Crystal record: PdAl6Ge2 (P-62m)

This crystal was modelled from PtAl6Ge2 (P-62m) by replacing Pt by Pd.

How was it computed?
We optimised the atoms and lattice with plane-wave PBEsol in our DFT code, keeping the symmetry. We then ran the hybrid HSE06 (our DFT code) on the result. For comparison we relaxed it with the machine-learned potential PET-OMAD-S and r2SCAN (our DFT code).

Computing times, on virtual CPUs of a shared AMD EPYC server
Method | k-points | One run
PBEsol (our DFT code) | 6×6×8 | 25 s on 1 CPU
r2SCAN (our DFT code) | 6×6×8 | 54 s on 1 CPU
OFR2 (VASP) | 6×6×8 | not given
HSE06 (our DFT code) | 6×6×8 | 96 s on 4 CPUs
HISS (our DFT code) | 6×6×8 | 79 s on 4 CPUs
PET-OMAD-S | n/a | under 1 s on 1 CPU
One run is the wall time to compute the 9-atom cell from scratch, at fixed geometry with those k-points, plus any analysis of its bands, orbitals and charges, which differs between methods.

HSE06 tends to make a metal's bands too wide and its moments too large, so a GGA is often nearer to measurement. The density of states is a broadened average over interpolated bands, and can be 20% or more from the value at the Fermi level itself.

Where are the atoms?
The crystal is hexagonal (P-62m). Its primitive cell in extended XYZ format, in Å:
9
Lattice="6.6737 0 0 -3.3368 5.7796 0 0 0 3.8965" pbc="T T T"
Al 2.604 0 0
Al 2.035 3.525 0
Al -1.302 2.255 0
Al 4.997 0 1.948
Al 0.839 1.452 1.948
Al -2.498 4.327 1.948
Ge 0 3.853 1.948
Ge 3.337 1.927 1.948
Pd 0 0 0

What does the calculation predict?
Property | PBEsol | HSE06 | PET-OMAD-S | r2SCAN
Formation energy (eV/atom) | −0.199 | n/a | −0.188 | −0.134
Volume per atom (Å³) | 16.70 | n/a | 16.68 | 16.74
Bulk modulus (GPa) | 89 | n/a | 88 | n/a
Density of states at E_F (states/eV per atom) | 0.32 | 0.25 | n/a | 0.28
Shear modulus (GPa) | 36 | n/a | 38 | n/a
Debye temperature from elasticity (K) | 366 | n/a | 375 | n/a
Highest phonon at Γ (cm⁻¹) | 318 | n/a | 334 | n/a

It has no band gap in PBEsol. It has none in HSE06 or HISS either.

What is known of its stability?
At 0 K, PBEsol finds an imaginary vibration in a supercell of 486 atoms, which may only come from too few k-points, though PBEsol in the program VASP finds no imaginary vibration at the zone centre.